Relaxed structures: W3MoS8

In W3MoS8, every S atom was replaced by Se or Te. Each began in the structure of W3MoS8, and the atoms and the lattice relaxed within its symmetry.

W3MoSe8 (P-6m2), held on the lattice of W3MoS8, relaxed in rev-vdW-DF2 (VASP):
{"group": "P-6m2", "cell": {"a": 3.169, "c": 24.756}, "sites": [["Mo", "1f", "2/3", "1/3", 0.5], ["Se", "2h", "1/3", "2/3", 0.0695], ["Se", "2h", "1/3", "2/3", 0.4311], ["Se", "2i", "2/3", "1/3", 0.1809], ["Se", "2i", "2/3", "1/3", 0.3199], ["W", "1e", "2/3", "1/3", 0], ["W", "2h", "1/3", "2/3", 0.2504]]}
